Tetragonal TmCr4Zn8 from first principles

The starting structure is that of ErCr4Al8 (I4/mmm), with Er replaced by Tm, and Al replaced by Zn.

Method
VASP relaxed the atoms and the lattice in PBE, with PBE PAW potentials (Cr_pv, Zn, Tm_3), a 520 eV cutoff, Gaussian smearing of 0.1 eV and 6×3×3 k-points along the computed cell's own vectors. The spins are collinear and spin–orbit coupling is left out, so no moment has an orbital part. An atom's moment is the part within a sphere round it, so the atoms' moments needn't add up to the cell's. In a test, such moments on V to Ni lay typically 0.2 to 0.4 μB from measured ordered moments. In a test, a search of spin orders like the one below ended with antiparallel spins for three in four known antiferromagnets, and with parallel ones for seven in eight ferromagnets.

Computing times, on virtual CPUs of a shared server
Method | k-points | Work | Runs | Total CPU time
PBE (VASP) | 6×3×3 | 1 cell of 26 atoms, relaxed | 15 | 18 h
A total includes any relaxation, mostly from another method's geometry, and further runs for band edges, spin states, other properties or references, whose cells and meshes can differ.

The 4f electrons of Tm are frozen in the core, as in Tm³⁺, so no computed moment includes theirs. By Hund's rules the free ion has 7 μB, from spin and orbit together, and a crystal's field can lower that. The PBE formation energy is against the pure elements, each relaxed by the same method, and has no fitted corrections. In a test on known compounds, such values lay typically 0.05 eV per atom from measured enthalpies, and over 0.18 in one case of ten.

Results
Property | Method and value
Net spin moment of the 26-atom cell, without the 4f electrons of Tm | PBE gives 0.00 μB
Formation energy | PBE gives 0.095 eV/atom
Volume | PBE gives 15.33 Å³ per atom

In PBE the state given has antiparallel spins that cancel, and no gap or one of under 0.1 eV. Its spins started with sizes of 3 μB on Cr. The cell was doubled to hold this order. The crystal was first relaxed from a start with parallel spins, and two other patterns of signs were then tried at that geometry. The lower lay 24 meV per atom of Cr below the first state, so it was relaxed in its turn and is the one given. The first had parallel spins, with a net moment of 3.65 μB for this cell. An order that wasn't tried may lie lower. The relaxation kept the symmetry of the atoms and their starting spins. Any distortions of under 0.02 Å were then averaged out.

As the formation energy is positive, the crystal is unstable against its elements in this method.

Structure
The crystal is tetragonal (I4/mmm). Its 26-atom cell in POSCAR format:
TmCr4Zn8
1.0
0 0 4.6797
0 9.2297 0
-9.2297 0 0
Cr Zn Tm
8 16 2
Direct
0.75 0.25 0.75
0.25 0.25 0.75
0.25 0.75 0.75
0.25 0.25 0.25
0.25 0.75 0.25
0.75 0.75 0.25
0.75 0.25 0.25
0.75 0.75 0.75
0 0.3455 0
0 0.6545 0
0 0 0.3455
0 0 0.6545
0 0.2729 0.5
0.5 0.2271 0
0.5 0 0.7729
0 0.5 0.7271
0.5 0.8455 0.5
0.5 0.1545 0.5
0.5 0.5 0.8455
0.5 0.5 0.1545
0.5 0.7729 0
0 0.7271 0.5
0 0.5 0.2729
0.5 0 0.2271
0 0 0
0.5 0.5 0.5

Spin moments in μB, without the 4f electrons of Tm, in the same order of atoms:
PBE: 2.10 −2.10 2.10 2.10 −2.10 2.10 −2.10 −2.10 0.00 0.00 0.00 0.00 0.00 0.00 0.00 0.00 0.00 0.00 0.00 0.00 0.00 0.00 0.00 0.00 0.00 0.00